Fe2Co3Pt7Ni2 (P4mm)

The starting structure is that of CoPt (P4/mmm), with 2/7 of the Co replaced by Ni and 2/7 of the Co replaced by Fe in one ordered arrangement.

The geometry is from PBEsol (VASP, 500 eV cutoff) under symmetry constraints. Values from the machine-learned potential SevenNet-0 follow a separate relaxation.

Computing times, on virtual CPUs of a shared server
Method | k-points | One run
PBEsol (VASP) | 12×12×1 | 8.2 min on 16 CPUs
SevenNet-0 | n/a | under 1 s on 1 CPU
One run is the wall time to compute the 14-atom cell from scratch, at fixed geometry with those k-points, plus any analysis of its bands, orbitals and charges, which differs between methods.

The density of states is a broadened average over interpolated bands, and can be 20% or more from the value at the Fermi level itself. The spins were started parallel, and another order may lie lower.

data_Fe2Co3Pt7Ni2
_symmetry_space_group_name_H-M 'P4mm'
_symmetry_Int_Tables_number 99
_cell_length_a 2.671
_cell_length_b 2.671
_cell_length_c 25.562
_cell_angle_alpha 90
_cell_angle_beta 90
_cell_angle_gamma 90
loop_
_atom_site_label
_atom_site_fract_x
_atom_site_fract_y
_atom_site_fract_z
Fe1 0 0 0.4278
Fe2 0 0 0.5736
Co1 0 0 0.1404
Co2 0 0 0.2832
Co3 0 0 0.8582
Ni1 0 0 0.9996
Ni2 0 0 0.7171
Pt1 0.5 0.5 0.0708
Pt2 0.5 0.5 0.2122
Pt3 0.5 0.5 0.3545
Pt4 0.5 0.5 0.5006
Pt5 0.5 0.5 0.6454
Pt6 0.5 0.5 0.7881
Pt7 0.5 0.5 0.9284

Property | PBEsol | SevenNet-0
Formation energy (eV/atom) | −0.120 | −0.081
Spin moment per atom (μB) | 1.06 | n/a
Volume per atom (Å³) | 13.03 | 13.54
Bulk modulus (GPa) | n/a | 208
Density of states within 0.4 eV of E_F (states/eV per atom) | 1.14 | n/a

It has no band gap in PBEsol, and the states at the Fermi level are mainly Co d, Pt d and Ni d. Local-orbital PBE in the program CP2K has no result, as it didn't converge within the allowed steps.

At 0 K, SevenNet-0 finds no imaginary vibration at the zone centre.